Relaxed structures: FeCo4Ga5

In FeCo4Ga5, every Ga atom was replaced by Zn, In or Sn. Each began in the structure of FeCo4Ga5, and the atoms and the lattice relaxed within its symmetry.

FeCo4Ga5 (P4/mmm), spin-polarized, relaxed in r2SCAN (VASP) (doubtful):
{"group": "P4/mmm", "cell": {"a": 2.838, "c": 14.752}, "sites": [["Co", "2g", 0, 0, 0.2099], ["Co", "2g", 0, 0, 0.4036], ["Fe", "1a", 0, 0, 0], ["Ga", "1d", 0.5, 0.5, 0.5], ["Ga", "2h", 0.5, 0.5, 0.1126], ["Ga", "2h", 0.5, 0.5, 0.3066]]}

FeCo4Zn5 (P4/mmm), spin-polarized, relaxed in PBEsol (VASP) (doubtful: it relaxed to a cell whose proportions differ from the given one's by over 8%):
{"group": "P4/mmm", "cell": {"a": 2.552, "c": 17.913}, "sites": [["Co", "2g", 0, 0, 0.2029], ["Co", "2g", 0, 0, 0.4009], ["Fe", "1a", 0, 0, 0], ["Zn", "1d", 0.5, 0.5, 0.5], ["Zn", "2h", 0.5, 0.5, 0.1041], ["Zn", "2h", 0.5, 0.5, 0.302]]}

FeCo4Sn5 (P4/mmm), held on the lattice of FeCo4Ga5, relaxed in r2SCAN (VASP):
{"group": "P4/mmm", "cell": {"a": 2.815, "c": 14.971}, "sites": [["Co", "2g", 0, 0, 0.1995], ["Co", "2g", 0, 0, 0.4003], ["Fe", "1a", 0, 0, 0], ["Sn", "1d", 0.5, 0.5, 0.5], ["Sn", "2h", 0.5, 0.5, 0.1002], ["Sn", "2h", 0.5, 0.5, 0.3002]]}

FeCo4Sn5 (P4/mmm), held on the lattice of FeCo4Ga5, relaxed in PBEsol (VASP):
{"group": "P4/mmm", "cell": {"a": 2.843, "c": 14.189}, "sites": [["Co", "2g", 0, 0, 0.1996], ["Co", "2g", 0, 0, 0.4], ["Fe", "1a", 0, 0, 0], ["Sn", "1d", 0.5, 0.5, 0.5], ["Sn", "2h", 0.5, 0.5, 0.1007], ["Sn", "2h", 0.5, 0.5, 0.3001]]}
